Crystal record: K3Cu2AgC6 (C2/m)

This crystal was derived from NaCuC2 (P4/mmm) by replacing Na by K, then replacing 33.3% of the Cu by Ag in an ordered pattern.

The geometry is from r2SCAN (our DFT code, 500 eV cutoff) under symmetry constraints. Single-point runs followed with the hybrid HSE06 (our DFT code). Values from PBEsol (our DFT code) follow a separate relaxation.

Computing times, on virtual CPUs of a shared AMD EPYC server
Method | k-points | One run
r2SCAN (our DFT code) | 4×4×3 | 52 s on 1 CPU
PBEsol (our DFT code) | 4×4×3 | 36 s on 1 CPU
r2SCAN+D4 (our DFT code) | 4×4×3 | 29 s on 1 CPU
LC-ωPBE (VASP) | 3×3×2 | not given
HSE06 (our DFT code) | 3×3×2 | 67 s on 1 CPU
One run is the wall time to compute the 12-atom cell from scratch, at fixed geometry with those k-points, plus any analysis of its bands, orbitals and charges, which differs between methods.

The formation energy's elemental references include diamond-cubic C.

Monoclinic, C2/m (No. 12), with a = 11.739 Å, b = 6.020 Å, c = 7.847 Å, β = 99.0°
C 4i (0.3658, 0, 0.634), 4i (0.0408, 0, 0.958), 4i (0.2831, 0, 0.715)
K 4i (0.1694, 0, 0.330), 2b (0, 1/2, 0)
Ag 2d (0, 1/2, 1/2)
Cu 4i (0.1614, 0, 0.836)

K has 8 C at 3.05 to 3.11 Å.

Property | r2SCAN | HSE06 | PBEsol
Band gap (eV) | 2.02 | 3.01 | 1.80
Formation energy (eV/atom) | 0.203 | n/a | 0.382
Volume per atom (Å³) | 22.82 | n/a | 22.43
Mean static permittivity | 5.9 | n/a | 6.3
Bulk modulus (GPa) | n/a | n/a | 35
Harmonic-mean electron mass (m_e) | 0.535 | n/a | 0.534

In r2SCAN the gap is indirect; the valence edge is mainly C p and Cu d; the conduction edge is mainly C p and Cu p. LC-ωPBE typically makes a semiconductor's gap 4.5 eV too wide. The hybrid LC-ωPBE in the program VASP disagrees on the band gap, giving 7.72 eV. OFR2 in the program VASP has no result, as it failed a test of convergence.

At 0 K, r2SCAN finds no imaginary vibration at the zone centre. In r2SCAN it is unstable against its elements.